Relaxed structures: CaRuO3

Films of CaRuO3 with (001) faces were cut to different thicknesses. Each has the bulk's composition, and bare surfaces. The in-plane lattice was held at the bulk's, and all atoms relaxed.

CaRuO3 (Pnma), spin-polarized, relaxed in r2SCAN:
{"group": "Pnma", "cell": {"a": 5.54, "b": 7.658, "c": 5.344}, "sites": [["Ca", "4c", 0.0591, 0.25, 0.4847], ["O", "4c", 0.026, 0.75, 0.0942], ["O", "8d", 0.2023, 0.5479, 0.6979], ["Ru", "4a", 0, 0, 0]]}

The (001) surface of CaRuO3 (Pnma), 5.3 Å film, spin-polarized, relaxed in r2SCAN:
20
Lattice="5.5393 0 0 0 7.658 0 0 0 17.6994" pbc="T T F"
O 1.667 0.208 6.601
O 1.667 3.621 6.601
O 0.141 5.744 7.116
Ca 2.546 5.744 7.201
Ca 2.916 1.915 7.512
Ru 0.15 3.867 7.623
Ru 0.15 7.62 7.623
O 5.301 1.915 7.879
O 3.809 4.13 8.35
O 3.809 7.357 8.35
O 1.039 4.13 9.349
O 1.039 7.357 9.349
O 2.532 1.915 9.821
Ru 2.92 3.867 10.077
Ru 2.92 7.62 10.077
Ca 0.147 1.915 10.187
Ca 5.316 5.744 10.498
O 2.911 5.744 10.583
O 4.437 0.208 11.099
O 4.437 3.621 11.099

The (001) surface of CaRuO3 (Pnma), 5.3 Å film, spin-polarized, relaxed in PBEsol:
20
Lattice="5.5347 0 0 0 7.5895 0 0 0 17.6994" pbc="T T F"
O 1.668 0.211 6.618
O 1.668 3.583 6.618
O 0.171 5.692 7.159
Ca 2.524 5.692 7.158
Ca 2.907 1.897 7.505
Ru 0.144 3.837 7.661
Ru 0.144 7.547 7.661
O 5.308 1.897 7.882
O 3.803 4.092 8.314
O 3.803 7.292 8.314
O 1.035 4.092 9.385
O 1.035 7.292 9.385
O 2.54 1.897 9.818
Ru 2.911 3.837 10.038
Ru 2.911 7.547 10.038
Ca 0.139 1.897 10.194
O 2.938 5.692 10.541
Ca 5.292 5.692 10.541
O 4.435 0.211 11.081
O 4.435 3.583 11.081

The (001) surface of CaRuO3 (Pnma), 7.9 Å film, spin-polarized, relaxed in r2SCAN:
30
Lattice="5.5393 0 0 0 7.658 0 0 0 20.337" pbc="T T F"
O 1.72 0.204 6.598
O 1.72 3.625 6.598
O 0.139 5.744 7.068
Ca 2.595 5.744 7.36
Ca 3.01 1.915 7.488
Ru 0.179 3.859 7.574
Ru 0.179 7.628 7.574
O 5.355 1.915 7.83
O 3.893 4.15 8.457
O 3.893 7.337 8.457
O 1.06 4.174 9.265
O 1.06 7.313 9.265
O 2.575 1.915 9.681
Ca 5.199 5.744 10.141
Ru 2.77 0 10.168
Ca 0.34 1.915 10.196
Ru 2.77 3.829 10.168
O 2.964 5.744 10.656
O 4.48 0.345 11.072
O 4.48 3.484 11.072
O 1.646 0.321 11.88
O 1.646 3.508 11.88
O 0.184 5.744 12.507
Ru 5.36 0.03 12.763
Ru 5.36 3.799 12.763
Ca 2.529 5.744 12.849
Ca 2.944 1.915 12.977
O 5.4 1.915 13.269
O 3.819 4.033 13.739
O 3.819 7.454 13.739

The (001) surface of CaRuO3 (Pnma), 7.9 Å film, spin-polarized, relaxed in PBEsol (doubtful):
30
Lattice="5.5347 0 0 0 7.5895 0 0 0 20.337" pbc="T T F"
O 1.717 0.2 6.642
O 1.717 3.595 6.642
O 0.121 5.692 7.068
Ca 2.573 5.692 7.355
Ca 3.001 1.897 7.461
Ru 0.168 3.828 7.628
Ru 0.168 7.556 7.628
O 5.323 1.897 7.842
O 3.887 4.13 8.494
O 3.887 7.254 8.494
O 1.096 4.201 9.282
O 1.096 7.183 9.282
O 2.524 1.897 9.611
Ru 2.767 0 10.168
Ca 0.354 1.897 10.178
Ru 2.767 3.795 10.168
Ca 5.181 5.692 10.159
O 3.011 5.692 10.726
O 4.438 0.406 11.055
O 4.438 3.389 11.055
O 1.648 0.336 11.843
O 1.648 3.459 11.843
O 0.212 5.692 12.494
Ru 5.367 0.033 12.709
Ru 5.367 3.762 12.709
Ca 2.533 5.692 12.876
Ca 2.962 1.897 12.981
O 5.414 1.897 13.269
O 3.818 3.995 13.695
O 3.818 7.39 13.695

The (001) surface of CaRuO3 (Pnma), 10.6 Å film, spin-polarized, relaxed in r2SCAN:
40
Lattice="5.5393 0 0 0 7.658 0 0 0 22.9745" pbc="T T F"
O 1.71 0.197 6.577
O 1.71 3.632 6.577
O 0.104 5.744 7.052
Ca 2.574 5.744 7.366
Ca 2.996 1.915 7.456
Ru 0.163 3.857 7.546
Ru 0.163 7.63 7.546
O 5.357 1.915 7.814
O 3.883 4.145 8.452
O 3.883 7.342 8.452
O 1.042 4.181 9.237
O 1.042 7.306 9.237
O 2.565 1.915 9.648
Ru 2.752 -0.001 10.142
Ru 2.752 3.83 10.142
Ca 5.145 5.744 10.113
Ca 0.271 1.915 10.215
O 2.889 5.744 10.607
O 4.427 0.361 11.163
O 4.427 3.468 11.163
O 1.657 0.361 11.811
O 1.657 3.468 11.811
O 0.119 5.744 12.367
Ru 5.521 -0.001 12.832
Ca 3.04 1.915 12.759
Ru 5.521 3.83 12.832
Ca 2.375 5.744 12.861
O 5.334 1.915 13.327
O 3.812 4.181 13.737
O 3.812 7.306 13.737
O 1.113 4.145 14.523
O 1.113 7.342 14.523
O 2.587 1.915 15.161
Ru 2.933 3.857 15.428
Ru 2.933 7.63 15.428
Ca 0.226 1.915 15.518
Ca 5.344 5.744 15.608
O 2.874 5.744 15.923
O 4.48 0.197 16.397
O 4.48 3.632 16.397

The (001) surface of CaRuO3 (Pnma), 10.6 Å film, spin-polarized, relaxed in PBEsol (doubtful):
40
Lattice="5.5347 0 0 0 7.5895 0 0 0 22.9745" pbc="T T F"
O 1.71 0.189 6.659
O 1.71 3.605 6.659
O 0.052 5.692 7.052
Ca 2.533 5.692 7.428
Ca 2.981 1.897 7.461
Ru 0.137 3.824 7.609
Ru 0.137 7.56 7.609
O 5.321 1.897 7.838
O 3.895 4.112 8.531
O 3.895 7.273 8.531
O 1.097 4.226 9.26
O 1.097 7.158 9.26
O 2.538 1.897 9.631
Ca 5.136 5.692 10.129
Ru 2.746 0 10.153
Ca 0.277 1.897 10.226
Ru 2.746 3.795 10.153
O 2.974 5.692 10.696
O 4.414 0.384 11.189
O 4.414 3.411 11.189
O 1.647 0.384 11.786
O 1.647 3.411 11.786
O 0.207 5.692 12.278
Ca 3.044 1.897 12.749
Ru 5.514 0 12.821
Ru 5.514 3.795 12.821
Ca 2.368 5.692 12.846
O 5.305 1.897 13.344
O 3.864 4.226 13.714
O 3.864 7.158 13.714
O 1.128 4.112 14.444
O 1.128 7.273 14.444
O 2.553 1.897 15.136
Ru 2.905 3.824 15.365
Ru 2.905 7.56 15.365
Ca 0.214 1.897 15.514
Ca 5.3 5.692 15.547
O 2.82 5.692 15.923
O 4.477 0.189 16.316
O 4.477 3.605 16.316
